Relaxed structures: Bi3InTe6

One point defect at a time was put into Bi3InTe6: Bi vacancy (site 1 of 2); H interstitial. The perfect cell has 40 atoms. Its lattice was held, and the atoms relaxed.

Bi3InTe6 (Cmc21), relaxed in r2SCAN:
{"group": "Cmc2_1", "cell": {"a": 12.476, "b": 15.746, "c": 7.432}, "sites": [["Bi", "4a", 0, 0.0848, 0.0055], ["Bi", "8b", 0.1832, 0.3858, 0.9168], ["In", "4a", 0, 0.3046, 0.3464], ["Te", "4a", 0, 0.2791, 0.7149], ["Te", "4a", 0, 0.4608, 0.16], ["Te", "8b", 0.1677, 0.0316, 0.7126], ["Te", "8b", 0.17, 0.2249, 0.1575]]}

Bi3InTe6 (Cmc21), relaxed in PBEsol:
{"group": "Cmc2_1", "cell": {"a": 12.352, "b": 15.296, "c": 7.287}, "sites": [["Bi", "4a", 0, 0.0899, 0.0096], ["Bi", "8b", 0.1814, 0.3936, 0.9039], ["In", "4a", 0, 0.3033, 0.351], ["Te", "4a", 0, 0.273, 0.7251], ["Te", "4a", 0, 0.4669, 0.1724], ["Te", "8b", 0.1673, 0.0351, 0.7098], ["Te", "8b", 0.1733, 0.2258, 0.1576]]}

A neutral Bi vacancy (site 1 of 2) in Bi3InTe6 (Cmc21), 40-atom cell, relaxed in r2SCAN:
39
Lattice="6.2381 -7.873 7.4318 6.2381 7.873 7.4318 -6.2381 -7.873 7.4318" pbc="T T T"
In 0.043 -4.804 4.909
Te 2.055 0.404 6.075
Te -2.252 -3.68 6.229
Te 4.068 4.337 6.225
Te 2.115 -3.559 6.319
Bi -0.584 -1.326 7.289
Bi 5.866 6.547 7.341
Bi 2.555 -6.255 7.885
Bi 3.963 2.002 8.233
Bi -1.857 -5.906 8.302
In 6.28 -3.032 8.52
Te -4.107 -8.227 9.338
Te 4.212 -8.417 9.644
Te 0.248 -4.284 9.63
Te 6.257 3.529 9.607
Te -0.088 -8.548 9.893
Te 4.289 -4.511 9.857
Te 2.152 -0.301 9.917
Te 6.251 -0.605 9.958
Bi 6.614 -6.53 11.157
Bi 2.034 -9.763 11.679
Bi -2.47 -9.729 11.659
Bi 8.538 -1.687 11.69
Bi 4.059 -2.078 11.794
In 0.038 -4.802 12.349
Te 2.175 0.312 12.58
Te 10.546 0.66 13.134
Te -0.122 -11.338 13.219
Te 4.043 -7.275 13.185
Te 6.356 -3.558 13.272
Te -0.091 -7.239 13.706
Te 6.247 0.587 13.672
Te 2.139 -3.554 13.755
Bi 2.295 -6.098 15.456
In 6.101 -3.207 16.009
Te 4.237 -8.218 17.103
Te 2.218 -12.105 17.426
Te 4.033 -4.395 17.48
Te 8.166 -4.417 17.514

A neutral Bi vacancy (site 1 of 2) in Bi3InTe6 (Cmc21), 40-atom cell, relaxed in PBEsol:
39
Lattice="6.1761 -7.6479 7.2868 6.1761 7.6479 7.2868 -6.1761 -7.6479 7.2868" pbc="T T T"
In 0.053 -4.65 4.774
Te -2.277 -3.584 6.049
Te 2.019 0.39 6.036
Te 4.009 4.201 6.077
Te 2.114 -3.44 6.234
Bi 5.961 6.324 7.137
Bi -0.486 -1.378 7.181
Bi 2.469 -6.164 7.815
Bi -1.908 -5.816 8.128
Bi 3.912 1.859 8.086
In 6.23 -2.978 8.313
Te -4.068 -8.009 9.151
Te 0.249 -4.104 9.337
Te 6.212 3.539 9.342
Te 4.207 -8.22 9.47
Te -0.082 -8.253 9.598
Te 4.188 -4.363 9.712
Te 6.185 -0.501 9.663
Te 1.986 -0.292 9.768
Bi 6.407 -6.305 10.956
Bi -2.381 -9.38 11.492
Bi 2.03 -9.333 11.519
Bi 8.468 -1.526 11.519
Bi 4.045 -1.881 11.594
In 0.049 -4.655 12.05
Te 2 0.365 12.452
Te -0.114 -11.13 12.874
Te 6.318 -3.522 12.943
Te 10.431 0.68 12.868
Te 4.023 -7.066 12.961
Te -0.06 -7.13 13.333
Te 6.173 0.481 13.324
Te 2.148 -3.438 13.496
Bi 2.228 -5.971 15.246
In 6.06 -3.189 15.685
Te 4.289 -7.919 16.837
Te 2.213 -11.76 17.092
Te 4.004 -4.33 17.217
Te 8.135 -4.304 17.227

A neutral H interstitial in Bi3InTe6 (Cmc21), 40-atom cell, relaxed in r2SCAN:
41
Lattice="6.2381 -7.873 7.4318 6.2381 7.873 7.4318 -6.2381 -7.873 7.4318" pbc="T T T"
In -0.105 -4.748 4.867
Te 1.986 0.503 5.96
Te 2.024 -3.512 6.233
Te -2.285 -3.608 6.292
Te 4.165 4.409 6.255
Bi -0.446 -1.329 7.335
Bi 3.931 1.979 7.998
Bi 2.472 -6.028 8.125
Bi -1.829 -6.283 8.251
In 6.279 -3.274 8.55
H 3.03 -1.654 8.546
Te 4.155 -8.369 9.495
Te 0.064 -4.294 9.538
Te 6.238 3.438 9.536
Te -4.253 -8.377 9.629
Te 2.233 -0.59 9.558
Te 6.369 -0.701 9.771
Te -0.071 -8.363 9.968
Te 8.417 -4.44 10.029
Te 4.137 -4.333 10.005
Bi 6.299 -6.555 11.157
Bi 2.529 -9.546 11.663
Bi 8.312 -2.043 11.805
Bi -2.439 -9.622 11.856
Bi 3.738 -1.504 11.996
In 0.025 -4.752 12.267
Te -0.005 -11.217 13.201
Te 6.115 -3.514 13.292
Te 2.049 0.678 13.258
Te 3.999 -7.261 13.361
Te 10.334 0.522 13.378
Te -0.063 -7.2 13.648
Te 2.172 -3.477 13.632
Te 6.263 0.614 13.557
Bi 0.226 -1.297 14.713
Bi 2.091 -6.601 15.863
In 6.212 -2.96 16.023
Te 4.354 -8.349 17.276
Te 3.933 -4.155 17.289
Te 8.312 -4.26 17.366
Bi 5.866 -5.942 18.897

A neutral H interstitial in Bi3InTe6 (Cmc21), 40-atom cell, relaxed in PBEsol:
41
Lattice="6.1761 -7.6479 7.2868 6.1761 7.6479 7.2868 -6.1761 -7.6479 7.2868" pbc="T T T"
In -0.044 -4.598 4.74
Te 2.001 0.625 5.804
Te 4.086 4.258 6.146
Te -2.189 -3.414 6.152
Te 2.083 -3.408 6.164
Bi -0.154 -1.294 7.134
Bi -2.191 -6.105 8.009
Bi 3.941 1.803 7.982
Bi 2.188 -5.967 8.11
H 2.907 -1.716 8.335
In 6.153 -3.093 8.434
Te 4.105 -8.234 9.331
Te -0.069 -4.108 9.289
Te 6.208 3.499 9.299
Te -4.102 -8.227 9.393
Te 2.2 -0.595 9.397
Te -0.037 -8.086 9.686
Te 6.224 -0.537 9.652
Te 4.028 -4.234 9.885
Bi 6.181 -6.379 10.776
Bi 2.354 -9.17 11.601
Bi 8.337 -1.715 11.616
Bi -2.305 -9.138 11.771
Bi 3.913 -1.599 11.767
In 0.001 -4.637 12.003
Te 0 -10.985 12.955
Te 6.16 -3.499 12.977
Te 2.063 0.632 12.964
Te 4.062 -6.996 13.068
Te 10.162 0.501 13.157
Te -0.042 -7.117 13.346
Te 6.173 0.543 13.305
Te 2.165 -3.491 13.427
Bi 0.139 -1.338 14.384
Bi 2.205 -6.204 15.461
In 6.182 -2.957 15.696
Te 4.232 -8.14 16.837
Te 3.884 -4.021 17.014
Te 2.143 -11.901 17.097
Te 8.257 -4.202 17.128
Bi 5.791 -5.897 18.43
